Relaxed structures: CoAl

Biaxial strain was applied to CoAl in the (001) plane. Positive strain is tensile. The atoms and the rest of the lattice relaxed, so that the only stress is the imposed one.

CoAl (Pm-3m), -0.5% biaxial strain in the (001) plane, relaxed in PBE (VASP):
{"group": "P4/mmm", "cell": {"a": 2.837, "c": 2.864}, "sites": [["Al", "1a", 0, 0, 0], ["Co", "1d", 0.5, 0.5, 0.5]]}

CoAl (Pm-3m), +0.5% biaxial strain in the (001) plane, relaxed in PBE (VASP):
{"group": "P4/mmm", "cell": {"a": 2.865, "c": 2.84}, "sites": [["Al", "1a", 0, 0, 0], ["Co", "1d", 0.5, 0.5, 0.5]]}

CoAl (Pm-3m), +1% biaxial strain in the (001) plane, other dimensions held, relaxed in PBE (VASP):
{"group": "P4/mmm", "cell": {"a": 2.88, "c": 2.851}, "sites": [["Al", "1a", 0, 0, 0], ["Co", "1d", 0.5, 0.5, 0.5]]}
